Relaxed structures: Y2O3

The crystal structure of Y2O3 was changed from Ia-3 to C2/m, P21/m or P-3m1. The composition was held, and the atoms and the lattice relaxed within each structure's symmetry.

Y2O3 (P21/m), relaxed in PBE:
{"group": "P2_1/m", "cell": {"a": 9.16, "b": 3.405, "c": 9.317, "beta": 106.51}, "sites": [["O", "2e", 0.0376, 0.25, 0.9001], ["O", "2e", 0.0934, 0.25, 0.4324], ["O", "2e", 0.2365, 0.75, 0.7792], ["O", "2e", 0.3081, 0.75, 0.2558], ["O", "2e", 0.3949, 0.25, 0.0469], ["O", "2e", 0.4216, 0.75, 0.5962], ["Y", "2e", 0.0614, 0.25, 0.6713], ["Y", "2e", 0.1802, 0.75, 0.0127], ["Y", "2e", 0.3338, 0.25, 0.4135], ["Y", "2e", 0.4518, 0.25, 0.8164]]}
